Relaxed structures: YScO3

Hydrostatic pressure was applied to YScO3. The atoms and the lattice relaxed at each pressure.

YScO3 (R-3c), at 1.5 GPa, relaxed in r2SCAN (VASP):
{"group": "R-3c", "cell": {"a": 5.635, "c": 13.541}, "sites": [["O", "18e", 0, 0.387, 0.25], ["Sc", "6b", 0, 0, 0], ["Y", "6a", 0, 0, 0.25]]}

YScO3 (R-3c), at 1.5 GPa, relaxed in PBEsol (Quantum ESPRESSO):
{"group": "R-3c", "cell": {"a": 5.598, "c": 13.419}, "sites": [["O", "18e", 0, 0.3876, 0.25], ["Sc", "6b", 0, 0, 0], ["Y", "6a", 0, 0, 0.25]]}

YScO3 (R-3c), at 3 GPa, relaxed in r2SCAN (VASP):
{"group": "R-3c", "cell": {"a": 5.623, "c": 13.477}, "sites": [["O", "18e", 0, 0.3872, 0.25], ["Sc", "6b", 0, 0, 0], ["Y", "6a", 0, 0, 0.25]]}

YScO3 (R-3c), at 3 GPa, relaxed in PBEsol (Quantum ESPRESSO):
{"group": "R-3c", "cell": {"a": 5.587, "c": 13.355}, "sites": [["O", "18e", 0, 0.3878, 0.25], ["Sc", "6b", 0, 0, 0], ["Y", "6a", 0, 0, 0.25]]}

YScO3 (R-3c), at 4.5 GPa, relaxed in r2SCAN (VASP):
{"group": "R-3c", "cell": {"a": 5.612, "c": 13.416}, "sites": [["O", "18e", 0, 0.3874, 0.25], ["Sc", "6b", 0, 0, 0], ["Y", "6a", 0, 0, 0.25]]}

YScO3 (R-3c), at 4.5 GPa, relaxed in PBEsol (Quantum ESPRESSO):
{"group": "R-3c", "cell": {"a": 5.576, "c": 13.293}, "sites": [["O", "18e", 0, 0.388, 0.25], ["Sc", "6b", 0, 0, 0], ["Y", "6a", 0, 0, 0.25]]}

YScO3 (R-3c), at 6 GPa, relaxed in r2SCAN (VASP):
{"group": "R-3c", "cell": {"a": 5.602, "c": 13.357}, "sites": [["O", "18e", 0, 0.3876, 0.25], ["Sc", "6b", 0, 0, 0], ["Y", "6a", 0, 0, 0.25]]}

YScO3 (R-3c), at 6 GPa, relaxed in PBEsol (Quantum ESPRESSO):
{"group": "R-3c", "cell": {"a": 5.565, "c": 13.234}, "sites": [["O", "18e", 0, 0.3882, 0.25], ["Sc", "6b", 0, 0, 0], ["Y", "6a", 0, 0, 0.25]]}
